Relaxed structures: SnSi3Ge4

Biaxial strain was applied to SnSi3Ge4 in the (001) plane. Positive strain is tensile. The atoms and the rest of the lattice relaxed, so that the only stress is the imposed one.

SnSi3Ge4 (P-43m), relaxed in PBEsol (VASP):
{"group": "P-43m", "cell": {"a": 5.675}, "sites": [["Ge", "4e", 0.2384, 0.2384, 0.7616], ["Si", "3d", 0, 0, 0.5], ["Sn", "1b", 0.5, 0.5, 0.5]]}

SnSi3Ge4 (P-43m), relaxed in r2SCAN (GPAW):
{"group": "P-43m", "cell": {"a": 5.692}, "sites": [["Ge", "4e", 0.239, 0.239, 0.761], ["Si", "3d", 0, 0, 0.5], ["Sn", "1b", 0.5, 0.5, 0.5]]}

SnSi3Ge4 (P-43m), relaxed in PBE (CP2K):
{"group": "P-43m", "cell": {"a": 5.763}, "sites": [["Ge", "4e", 0.2387, 0.2387, 0.7613], ["Si", "3d", 0, 0, 0.5], ["Sn", "1b", 0.5, 0.5, 0.5]]}

SnSi3Ge4 (P-43m), -2% biaxial strain in the (001) plane, relaxed in PBEsol (VASP):
{"group": "P-42m", "cell": {"a": 5.562, "c": 5.767}, "sites": [["Ge", "4n", 0.238, 0.238, 0.7616], ["Si", "1c", 0, 0, 0.5], ["Si", "2e", 0, 0.5, 0], ["Sn", "1b", 0.5, 0.5, 0.5]]}

SnSi3Ge4 (P-43m), -2% biaxial strain in the (001) plane, relaxed in PBE (CP2K):
{"group": "P-42m", "cell": {"a": 5.647, "c": 5.845}, "sites": [["Ge", "4n", 0.2384, 0.2384, 0.7614], ["Si", "1c", 0, 0, 0.5], ["Si", "2e", 0, 0.5, 0], ["Sn", "1b", 0.5, 0.5, 0.5]]}

SnSi3Ge4 (P-43m), -1% biaxial strain in the (001) plane, relaxed in PBEsol (VASP):
{"group": "P-42m", "cell": {"a": 5.618, "c": 5.721}, "sites": [["Ge", "4n", 0.2382, 0.2382, 0.7616], ["Si", "1c", 0, 0, 0.5], ["Si", "2e", 0, 0.5, 0], ["Sn", "1b", 0.5, 0.5, 0.5]]}

SnSi3Ge4 (P-43m), +1% biaxial strain in the (001) plane, relaxed in PBEsol (VASP):
{"group": "P-42m", "cell": {"a": 5.732, "c": 5.628}, "sites": [["Ge", "4n", 0.2386, 0.2386, 0.7617], ["Si", "1c", 0, 0, 0.5], ["Si", "2e", 0, 0.5, 0], ["Sn", "1b", 0.5, 0.5, 0.5]]}

SnSi3Ge4 (P-43m), +2% biaxial strain in the (001) plane, relaxed in PBEsol (VASP):
{"group": "P-42m", "cell": {"a": 5.789, "c": 5.58}, "sites": [["Ge", "4n", 0.2387, 0.2387, 0.7616], ["Si", "1c", 0, 0, 0.5], ["Si", "2e", 0, 0.5, 0], ["Sn", "1b", 0.5, 0.5, 0.5]]}

SnSi3Ge4 (P-43m), +2% biaxial strain in the (001) plane, relaxed in LDA (GPAW):
{"group": "P-42m", "cell": {"a": 5.752, "c": 5.542}, "sites": [["Ge", "4n", 0.2392, 0.2392, 0.7612], ["Si", "1c", 0, 0, 0.5], ["Si", "2e", 0, 0.5, 0], ["Sn", "1b", 0.5, 0.5, 0.5]]}

SnSi3Ge4 (P-43m), +2% biaxial strain in the (001) plane, relaxed in r2SCAN (GPAW):
{"group": "P-42m", "cell": {"a": 5.806, "c": 5.606}, "sites": [["Ge", "4n", 0.2393, 0.2393, 0.7609], ["Si", "1c", 0, 0, 0.5], ["Si", "2e", 0, 0.5, 0], ["Sn", "1b", 0.5, 0.5, 0.5]]}

SnSi3Ge4 (P-43m), +2% biaxial strain in the (001) plane, relaxed in PBE (CP2K):
{"group": "P-42m", "cell": {"a": 5.878, "c": 5.681}, "sites": [["Ge", "4n", 0.2388, 0.2388, 0.7613], ["Si", "1c", 0, 0, 0.5], ["Si", "2e", 0, 0.5, 0], ["Sn", "1b", 0.5, 0.5, 0.5]]}

SnSi3Ge4 (P-43m), +2% biaxial strain in the (001) plane, other dimensions held, relaxed in PBEsol (VASP):
{"group": "P-42m", "cell": {"a": 5.789, "c": 5.675}, "sites": [["Ge", "4n", 0.2389, 0.2389, 0.7614], ["Si", "1c", 0, 0, 0.5], ["Si", "2e", 0, 0.5, 0], ["Sn", "1b", 0.5, 0.5, 0.5]]}

SnSi3Ge4 (P-43m), +2% biaxial strain in the (001) plane, other dimensions held, relaxed in PBE (CP2K):
{"group": "P-42m", "cell": {"a": 5.878, "c": 5.763}, "sites": [["Ge", "4n", 0.2388, 0.2388, 0.7611], ["Si", "1c", 0, 0, 0.5], ["Si", "2e", 0, 0.5, 0], ["Sn", "1b", 0.5, 0.5, 0.5]]}
